Relaxed structures: Bi2SbTe3

A uniaxial stress strained Bi2SbTe3 along [1-100]. Positive strain is tensile. The atoms and the rest of the lattice relaxed, so that the only stress is the imposed one.

Bi2SbTe3 (P3m1), -1.2% uniaxial strain along [1-100], relaxed in PBE+D3(BJ) (VASP):
{"group": "Cm", "cell": {"a": 7.499, "b": 4.397, "c": 23.79, "beta": 90.47}, "sites": [["Bi", "2a", 0, 0, 0.1236], ["Bi", "2a", 0.1665, 0.5, 0.7099], ["Bi", "2a", 0.3334, 0, 0.2941], ["Bi", "2a", 0.3336, 0, 0.5327], ["Sb", "2a", 0.1668, 0.5, 0.4646], ["Sb", "2a", 0.4998, 0.5, 0.8753], ["Te", "2a", 0.0001, 0, 0.3677], ["Te", "2a", 0.1667, 0.5, 0.2085], ["Te", "2a", 0.1668, 0.5, 0.9447], ["Te", "2a", 0.3332, 0, 0.7938], ["Te", "2a", 0.3333, 0, 0.0499], ["Te", "2a", 0.4997, 0.5, 0.6353]]}

Bi2SbTe3 (P3m1), +1.2% uniaxial strain along [1-100], relaxed in PBE+D3(BJ) (VASP):
{"group": "Cm", "cell": {"a": 7.681, "b": 4.369, "c": 23.561, "beta": 90.45}, "sites": [["Bi", "2a", 0, 0, 0.1234], ["Bi", "2a", 0.1666, 0.5, 0.2941], ["Bi", "2a", 0.167, 0.5, 0.5328], ["Bi", "2a", 0.3332, 0, 0.7099], ["Sb", "2a", 0.3335, 0, 0.4648], ["Sb", "2a", 0.4999, 0.5, 0.8754], ["Te", "2a", 0.0001, 0, 0.3676], ["Te", "2a", 0.1665, 0.5, 0.7937], ["Te", "2a", 0.1666, 0.5, 0.0498], ["Te", "2a", 0.3333, 0, 0.2084], ["Te", "2a", 0.3335, 0, 0.9447], ["Te", "2a", 0.4997, 0.5, 0.6353]]}

Bi2SbTe3 (P3m1), +2.4% uniaxial strain along [1-100], relaxed in PBE+D3(BJ) (VASP):
{"group": "Cm", "cell": {"a": 7.773, "b": 4.357, "c": 23.447, "beta": 90.87}, "sites": [["Bi", "2a", 0.0002, 0, 0.1232], ["Bi", "2a", 0.1669, 0.5, 0.2941], ["Bi", "2a", 0.1669, 0.5, 0.5328], ["Bi", "2a", 0.3332, 0, 0.71], ["Sb", "2a", 0.3334, 0, 0.4649], ["Sb", "2a", 0.5, 0.5, 0.8756], ["Te", "2a", 0.0002, 0, 0.3674], ["Te", "2a", 0.1663, 0.5, 0.7938], ["Te", "2a", 0.1665, 0.5, 0.0498], ["Te", "2a", 0.3332, 0, 0.2083], ["Te", "2a", 0.3338, 0, 0.9447], ["Te", "2a", 0.4994, 0.5, 0.6354]]}

Bi2SbTe3 (P3m1), +2.4% uniaxial strain along [1-100], other dimensions held, relaxed in PBE+D3(BJ) (VASP):
{"group": "Cm", "cell": {"a": 7.772, "b": 4.382, "c": 23.679, "beta": 90.0}, "sites": [["Bi", "2a", 0.0015, 0, 0.8762], ["Bi", "2a", 0.1655, 0.5, 0.4676], ["Bi", "2a", 0.1657, 0.5, 0.7061], ["Bi", "2a", 0.3342, 0, 0.2898], ["Sb", "2a", 0.3343, 0, 0.5348], ["Sb", "2a", 0.4979, 0.5, 0.1249], ["Te", "2a", 0.003, 0, 0.3637], ["Te", "2a", 0.1664, 0.5, 0.2064], ["Te", "2a", 0.1701, 0.5, 0.949], ["Te", "2a", 0.3304, 0, 0.0564], ["Te", "2a", 0.3339, 0, 0.7915], ["Te", "2a", 0.4972, 0.5, 0.6335]]}
